Relaxed structures: KHF2

A uniaxial stress strained KHF2 along [100]. Positive strain is tensile. The atoms and the rest of the lattice relaxed, so that the only stress is the imposed one.

KHF2 (I4/mcm), relaxed in PBE (VASP):
{"group": "I4/mcm", "cell": {"a": 5.742, "c": 6.907}, "sites": [["F", "8h", 0.1419, 0.3581, 0.5], ["H", "4d", 0, 0.5, 0], ["K", "4a", 0, 0, 0.25]]}

KHF2 (I4/mcm), -1.5% uniaxial strain along [100], relaxed in PBE (VASP):
{"group": "Ibam", "cell": {"a": 5.655, "b": 5.782, "c": 6.924}, "sites": [["F", "8j", 0.1425, 0.3577, 0.5], ["H", "4d", 0, 0.5, 0], ["K", "4a", 0, 0, 0.25]]}

KHF2 (I4/mcm), -0.75% uniaxial strain along [100], relaxed in PBE (VASP):
{"group": "Ibam", "cell": {"a": 5.698, "b": 5.762, "c": 6.915}, "sites": [["F", "8j", 0.1422, 0.3579, 0.5], ["H", "4d", 0, 0.5, 0], ["K", "4a", 0, 0, 0.25]]}

KHF2 (I4/mcm), +0.75% uniaxial strain along [100], relaxed in PBE (VASP):
{"group": "Ibam", "cell": {"a": 5.723, "b": 5.784, "c": 6.9}, "sites": [["F", "8j", 0.1417, 0.3584, 0], ["H", "4d", 0, 0.5, 0], ["K", "4a", 0, 0, 0.25]]}

KHF2 (I4/mcm), +1.5% uniaxial strain along [100], relaxed in PBE (VASP):
{"group": "Ibam", "cell": {"a": 5.704, "b": 5.828, "c": 6.894}, "sites": [["F", "8j", 0.1415, 0.3588, 0], ["H", "4d", 0, 0.5, 0], ["K", "4a", 0, 0, 0.25]]}

KHF2 (I4/mcm), +1.5% uniaxial strain along [100], other dimensions held, relaxed in PBE (VASP):
{"group": "Ibam", "cell": {"a": 5.741, "b": 5.828, "c": 6.906}, "sites": [["F", "8j", 0.1412, 0.3592, 0], ["H", "4d", 0, 0.5, 0], ["K", "4a", 0, 0, 0.25]]}
